Relaxed structures: WTi3C4

Films of WTi3C4 with (11-20) faces were cut to different thicknesses. Each has the bulk's composition, and bare surfaces. Indices refer to the conventional cell of the ordered crystal (R-3m). On the cubic axes of the simpler crystal in which Ti and W aren't told apart, (11-20) is of the type {110}. The in-plane lattice was held at the bulk's, and all atoms relaxed.

The (11-20) surface of WTi3C4 (R-3m), 4.6 Å film, relaxed in PBEsol (VASP):
24
Lattice="10.1256 0 0 -0.9128 5.1858 0 0 0 16.0401" pbc="T T F"
C 8.769 0.732 6.442
C 0.444 4.454 6.442
C 5.977 1.966 6.51
C 3.236 3.22 6.51
Ti 5.063 0 6.609
Ti 2.286 1.312 6.615
Ti 6.927 3.874 6.615
W -0.456 2.593 6.687
W 0 0 8.02
C 3.668 0.644 8.02
Ti 7.312 1.312 8.02
C 0.931 1.943 8.02
Ti 4.606 2.593 8.02
C 8.282 3.243 8.02
Ti 1.901 3.874 8.02
C 5.545 4.542 8.02
Ti 5.063 0 9.431
Ti 2.286 1.312 9.425
W -0.456 2.593 9.354
Ti 6.927 3.874 9.425
C 5.977 1.966 9.531
C 3.236 3.22 9.531
C 8.769 0.732 9.598
C 0.444 4.454 9.598

The (11-20) surface of WTi3C4 (R-3m), 6.1 Å film, relaxed in PBEsol (VASP):
32
Lattice="10.1256 0 0 -0.9128 5.1858 0 0 0 17.5602" pbc="T T F"
C 8.805 0.766 6.456
C 5.996 1.942 6.549
C 3.217 3.244 6.549
C 0.408 4.419 6.456
Ti 5.063 0 6.65
Ti 2.307 1.351 6.646
Ti 6.906 3.835 6.646
W -0.456 2.593 6.775
W 0 0 7.884
C 3.681 0.653 7.948
Ti 7.331 1.298 7.947
Ti 4.606 2.593 7.928
Ti 1.882 3.888 7.947
C 5.532 4.533 7.948
C 0.947 1.944 8.036
C 8.265 3.242 8.036
C 8.722 0.649 9.524
C 0.491 4.537 9.524
Ti 5.063 0 9.632
Ti 2.338 1.295 9.613
C 5.988 1.94 9.613
C 3.225 3.246 9.613
Ti 6.875 3.89 9.613
W -0.456 2.593 9.676
W 0 0 10.785
Ti 7.362 1.242 10.914
Ti 4.606 2.593 10.911
Ti 1.851 3.943 10.914
C 3.673 0.651 11.011
C 5.539 4.535 11.011
C 0.865 1.827 11.104
C 8.348 3.359 11.104

The (11-20) surface of WTi3C4 (R-3m), 7.6 Å film, relaxed in PBEsol (VASP):
40
Lattice="10.1256 0 0 -0.9128 5.1858 0 0 0 19.0803" pbc="T T F"
C 8.807 0.751 6.446
C 0.406 4.435 6.446
C 5.997 1.956 6.523
C 3.216 3.23 6.523
Ti 5.063 0 6.641
Ti 2.315 1.335 6.635
Ti 6.898 3.85 6.635
W -0.456 2.593 6.747
W 0 0 7.907
C 3.678 0.645 7.97
Ti 7.302 1.312 7.99
C 0.945 1.946 8.01
Ti 4.606 2.593 7.998
C 8.268 3.24 8.01
Ti 1.911 3.874 7.99
C 5.535 4.54 7.97
Ti 5.063 0 9.54
C 8.747 0.641 9.54
Ti 2.307 1.273 9.54
C 5.98 1.94 9.54
W -0.456 2.593 9.54
C 3.233 3.246 9.54
Ti 6.906 3.913 9.54
C 0.466 4.545 9.54
C 3.678 0.645 11.11
Ti 7.302 1.312 11.09
C 0.945 1.946 11.07
Ti 4.606 2.593 11.082
C 8.268 3.24 11.07
Ti 1.911 3.874 11.09
C 5.535 4.54 11.11
W 0 0 11.173
W -0.456 2.593 12.333
Ti 5.063 0 12.44
Ti 2.315 1.335 12.445
Ti 6.898 3.85 12.445
C 8.807 0.751 12.634
C 5.997 1.956 12.557
C 3.216 3.23 12.557
C 0.406 4.435 12.634
